Relaxed structures: Li2ZnGeSe4

In Li2ZnGeSe4, one Li atom in 8 (site 1 of 2) was replaced by Mg, Cd or Pb. All runs used one cell of 32 atoms, in which the atoms and the lattice relaxed.

Li2ZnGeSe4 (Pc), relaxed in r2SCAN:
{"group": "Pc", "cell": {"a": 6.592, "b": 6.886, "c": 10.556, "beta": 128.45}, "sites": [["Ge", "2a", 0.4827, 0.1773, 0.503], ["Li", "2a", 0.2386, 0.3289, 0.7584], ["Li", "2a", 0.9868, 0.1547, 0.0008], ["Se", "2a", 0.1206, 0.1902, 0.5003], ["Se", "2a", 0.3703, 0.3235, 0.2647], ["Se", "2a", 0.605, 0.1475, 0.0083], ["Se", "2a", 0.8329, 0.3394, 0.7378], ["Zn", "2a", 0.729, 0.3197, 0.2501]]}

Mg substituting for Li (site 1 of 2) in Li2ZnGeSe4 (Pc), 1 in 8, relaxed in r2SCAN:
32
Lattice="6.6051 6.9392 -0.0106 -6.619 6.9525 -0.0192 -6.5982 -0.0111 8.2696" pbc="T T T"
Se -0.813 12.563 -0.028
Se -4.01 4.707 1.945
Se 2.588 4.689 1.923
Li -3.193 2.299 2.003
Zn 0.117 4.741 2.016
Li -3.159 9.252 2.011
Se -0.655 2.377 2.096
Se -0.638 9.298 2.076
Zn 0.13 11.619 2.068
Se -7.256 5.874 4.045
Se -0.629 5.871 4.042
Se -4.034 1.295 4.139
Li -3.179 5.88 4.117
Ge -6.468 8.156 4.115
Ge 0.154 8.156 4.067
Se -4.05 8.254 4.133
Li -3.203 12.803 4.095
Li -6.49 4.678 6.136
Se -7.31 9.188 6.133
Se -0.717 9.214 6.124
Li -6.493 11.567 6.08
Zn -3.124 2.238 6.179
Zn -3.183 9.16 6.213
Se -3.936 4.575 6.28
Se -3.949 11.514 6.275
Ge -9.787 5.676 8.233
Se -7.417 5.687 8.248
Ge -3.206 5.704 8.226
Se -3.948 7.947 8.2
Se -10.541 7.961 8.183
Li -6.508 8.033 8.247
Mg -6.523 1.079 8.26

Mg substituting for Li (site 1 of 2) in Li2ZnGeSe4 (Pc), 1 in 8, relaxed in PBEsol:
32
Lattice="6.5696 6.9095 0.0003 -6.5691 6.909 -0.0117 -6.5534 -0.0071 8.2061" pbc="T T T"
Li -3.191 2.282 1.989
Se -3.959 4.665 1.995
Zn 0.156 4.726 2.028
Se 2.588 4.651 1.973
Li -3.137 9.204 2.002
Se -0.66 2.376 2.119
Se -0.624 9.261 2.101
Zn 0.181 11.572 2.078
Se -7.224 5.858 4.018
Se -0.642 5.86 4.028
Se -4.017 1.266 4.101
Li -3.172 5.85 4.102
Ge -6.424 8.107 4.091
Ge 0.158 8.111 4.054
Se -4.029 8.198 4.094
Li -3.186 12.728 4.084
Li -6.415 11.512 6.037
Zn -3.129 2.243 6.125
Li -6.426 4.656 6.076
Se -7.259 9.151 6.073
Se -0.715 9.184 6.059
Se -3.914 4.556 6.183
Zn -3.186 9.124 6.167
Se -3.91 11.459 6.19
Se -10.449 7.956 8.134
Mg -6.471 1.071 8.202
Ge -9.707 5.637 8.178
Se -7.309 5.631 8.189
Ge -3.176 5.671 8.171
Se -3.917 7.944 8.152
Li -6.456 7.987 8.198
Se -7.302 12.46 8.191

Mg substituting for Li (site 1 of 2) in Li2ZnGeSe4 (Pc), 1 in 8, relaxed in r2SCAN+rVV10:
32
Lattice="6.5749 6.9061 -0.0103 -6.5865 6.9172 -0.0182 -6.5673 -0.0115 8.2129" pbc="T T T"
Se -3.985 4.676 1.942
Se 2.583 4.657 1.92
Li -3.18 2.286 1.991
Zn 0.121 4.717 2.006
Li -3.138 9.205 1.996
Se -0.636 9.245 2.046
Se -0.662 2.368 2.085
Zn 0.133 11.559 2.053
Se -7.233 5.84 4.021
Se -0.636 5.84 4.023
Ge 0.152 8.115 4.036
Se -4.012 1.279 4.107
Li -3.169 5.846 4.092
Ge -6.44 8.114 4.093
Se -4.027 8.206 4.097
Li -3.191 12.732 4.07
Li -6.458 11.51 6.037
Zn -3.107 2.23 6.139
Li -6.453 4.659 6.087
Se -7.268 9.149 6.109
Se -0.711 9.184 6.078
Se -3.922 4.557 6.226
Zn -3.169 9.119 6.168
Se -3.934 11.464 6.222
Se -10.489 7.929 8.137
Mg -6.492 1.079 8.204
Ge -9.738 5.649 8.178
Se -7.372 5.657 8.183
Ge -3.189 5.677 8.17
Se -3.931 7.915 8.152
Li -6.469 7.986 8.191
Se -7.369 12.49 8.177

Cd substituting for Li (site 1 of 2) in Li2ZnGeSe4 (Pc), 1 in 8, relaxed in r2SCAN:
32
Lattice="6.6518 6.9651 0.0078 -6.6407 6.9545 -0.0069 -6.6285 -0.0049 8.2407" pbc="T T T"
Se -0.753 12.519 0.006
Li -3.256 2.291 2.015
Se -4.003 4.696 2.022
Se 2.622 4.701 2.002
Zn 0.193 4.781 2.063
Li -3.167 9.291 2.05
Zn 0.222 11.665 2.11
Se -0.675 2.409 2.196
Se -0.614 9.331 2.163
Se -7.306 5.939 4.031
Se -4.123 1.249 4.134
Li -3.205 5.884 4.113
Se -0.647 5.947 4.059
Ge -6.501 8.16 4.111
Se -4.13 8.225 4.112
Ge 0.158 8.171 4.082
Li -3.212 12.818 4.11
Se -0.747 9.26 6.023
Zn -3.184 2.281 6.132
Li -6.475 4.695 6.097
Se -7.349 9.209 6.053
Li -6.455 11.594 6.072
Se -3.955 4.6 6.19
Zn -3.269 9.196 6.181
Se -3.94 11.547 6.202
Cd -6.492 1.083 8.234
Se -7.371 5.636 8.239
Ge -9.793 5.665 8.215
Ge -3.21 5.712 8.207
Se -10.486 8.039 8.181
Li -6.512 8.023 8.231
Se -3.947 8.007 8.186

Cd substituting for Li (site 1 of 2) in Li2ZnGeSe4 (Pc), 1 in 8, relaxed in PBEsol:
32
Lattice="6.5945 6.9191 -0.0013 -6.584 6.9091 -0.0114 -6.5744 -0.0126 8.2041" pbc="T T T"
Li -3.228 2.273 1.993
Se -3.971 4.662 2.006
Zn 0.171 4.734 2.042
Se 2.596 4.66 1.985
Li -3.13 9.225 2.027
Se -0.613 9.268 2.099
Zn 0.199 11.583 2.082
Se -0.686 2.394 2.158
Se -7.249 5.869 4.014
Se -0.648 5.878 4.031
Se -4.048 1.251 4.108
Li -3.18 5.847 4.095
Ge -6.444 8.108 4.094
Ge 0.157 8.119 4.05
Se -4.057 8.184 4.086
Li -3.187 12.733 4.082
Se -0.739 9.214 6.018
Li -6.415 11.517 6.025
Zn -3.135 2.252 6.111
Li -6.427 4.662 6.063
Se -7.273 9.154 6.069
Se -3.923 4.558 6.163
Zn -3.22 9.126 6.156
Se -3.915 11.465 6.168
Se -3.931 7.945 8.143
Se -10.402 7.974 8.142
Cd -6.449 1.073 8.198
Ge -9.722 5.622 8.175
Se -7.315 5.596 8.187
Ge -3.191 5.666 8.166
Li -6.472 7.96 8.193
Se -7.325 12.427 8.187

Cd substituting for Li (site 1 of 2) in Li2ZnGeSe4 (Pc), 1 in 8, relaxed in r2SCAN+rVV10:
32
Lattice="6.614 6.9255 0.0057 -6.6017 6.9138 -0.0061 -6.592 -0.0062 8.1927" pbc="T T T"
Li -3.24 2.275 2.004
Se -3.974 4.664 2.019
Se 2.609 4.666 1.999
Li -3.142 9.235 2.039
Zn 0.189 4.75 2.055
Se -0.613 9.271 2.137
Zn 0.22 11.595 2.095
Se -0.687 2.398 2.183
Se -7.273 5.896 4.011
Se -0.653 5.905 4.042
Se -4.089 1.235 4.106
Li -3.186 5.849 4.09
Ge -6.463 8.11 4.089
Ge 0.158 8.121 4.057
Se -4.097 8.173 4.08
Li -3.191 12.741 4.083
Se -7.298 9.159 6.032
Se -0.741 9.222 5.988
Li -6.419 11.526 6.032
Zn -3.16 2.269 6.097
Se -3.939 4.575 6.144
Li -6.438 4.672 6.056
Zn -3.247 9.146 6.142
Se -3.924 11.486 6.155
Se -10.425 7.996 8.14
Se -3.929 7.967 8.142
Cd -6.46 1.082 8.188
Ge -9.739 5.631 8.167
Se -7.325 5.603 8.184
Ge -3.196 5.677 8.159
Li -6.475 7.977 8.184
Se -7.338 12.438 8.189

Pb substituting for Li (site 1 of 2) in Li2ZnGeSe4 (Pc), 1 in 8, relaxed in r2SCAN:
32
Lattice="6.5952 6.8834 0.0198 -6.6344 6.921 -0.0193 -6.5815 0.0192 8.5097" pbc="T T T"
Se -0.674 5.253 0.016
Se -0.77 12.434 0.016
Se -4.027 4.685 2.048
Se 2.701 4.692 2.014
Li -3.325 2.284 2.122
Li -3.153 9.178 2.073
Se -0.556 9.153 2.063
Zn 0.262 4.759 2.186
Zn 0.152 11.544 2.161
Se -0.823 2.563 2.732
Se -7.293 5.862 4.143
Ge 0.144 8.144 4.095
Li -3.181 5.813 4.187
Se -0.603 5.913 4.162
Se -4.166 8.162 4.228
Se -4.089 1.328 4.31
Li -3.276 12.718 4.315
Ge -6.528 8.088 4.364
Se -0.857 9.405 5.802
Li -6.337 4.771 6.233
Zn -3.305 9.148 6.267
Li -6.564 11.44 6.281
Zn -3.166 2.226 6.419
Se -7.317 8.955 6.424
Se -3.805 4.615 6.471
Se -4.04 11.444 6.453
Se -3.772 7.95 8.4
Se -10.566 8.069 8.447
Pb -6.755 1.571 8.506
Ge -9.746 5.651 8.47
Ge -3.106 5.666 8.485
Li -6.389 7.717 8.508

Pb substituting for Li (site 1 of 2) in Li2ZnGeSe4 (Pc), 1 in 8, relaxed in PBEsol:
32
Lattice="6.5505 6.8276 0.0204 -6.5621 6.8386 -0.0253 -6.5189 0.0026 8.4582" pbc="T T T"
Pb -0.241 1.654 0.01
Se -0.66 5.085 -0.003
Li 0.207 7.532 0.01
Se -0.689 12.37 0.008
Se -3.97 4.632 2.035
Se 2.722 4.644 2.022
Se -0.515 9.049 2.009
Li -3.086 9.064 2.042
Li -3.319 2.239 2.077
Zn 0.171 11.428 2.124
Zn 0.305 4.698 2.17
Se -0.867 2.583 2.77
Se -7.223 5.745 4.118
Se -0.577 5.834 4.129
Ge 0.166 8.069 4.07
Li -3.126 5.745 4.157
Se -4.093 8.076 4.182
Se -4.017 1.328 4.279
Ge -6.459 7.976 4.336
Li -3.233 12.587 4.302
Se -0.848 9.371 5.746
Li -6.205 4.73 6.176
Zn -3.265 9.059 6.218
Li -6.54 11.288 6.244
Zn -3.119 2.17 6.399
Se -3.711 4.553 6.416
Se -7.22 8.804 6.431
Se -4.02 11.337 6.419
Se -3.74 7.881 8.334
Ge -9.657 5.584 8.411
Ge -3.032 5.61 8.436
Se -10.504 7.972 8.402

Pb substituting for Li (site 1 of 2) in Li2ZnGeSe4 (Pc), 1 in 8, relaxed in r2SCAN+rVV10:
32
Lattice="6.5534 6.8324 0.021 -6.596 6.8732 -0.0234 -6.538 0.019 8.4549" pbc="T T T"
Pb -0.211 1.615 0.003
Se -0.663 5.16 0.006
Li 0.193 7.599 0.003
Se -0.748 12.384 0.002
Se -3.995 4.65 2.027
Se 2.704 4.652 2.015
Se -0.55 9.071 2.018
Li -3.314 2.26 2.097
Li -3.124 9.105 2.053
Zn 0.147 11.458 2.128
Zn 0.276 4.716 2.181
Se -0.848 2.562 2.753
Se -7.254 5.803 4.113
Se -0.604 5.863 4.142
Ge 0.144 8.086 4.062
Li -3.158 5.769 4.157
Se -4.134 8.104 4.188
Se -4.053 1.319 4.277
Ge -6.49 8.022 4.341
Li -3.26 12.624 4.292
Se -0.858 9.368 5.742
Li -6.271 4.749 6.178
Zn -3.287 9.089 6.223
Li -6.548 11.35 6.241
Zn -3.14 2.2 6.386
Se -3.765 4.583 6.419
Se -7.263 8.868 6.414
Se -4.033 11.375 6.413
Se -3.76 7.901 8.347
Ge -9.682 5.624 8.409
Ge -3.072 5.63 8.432
Se -10.534 8.019 8.401
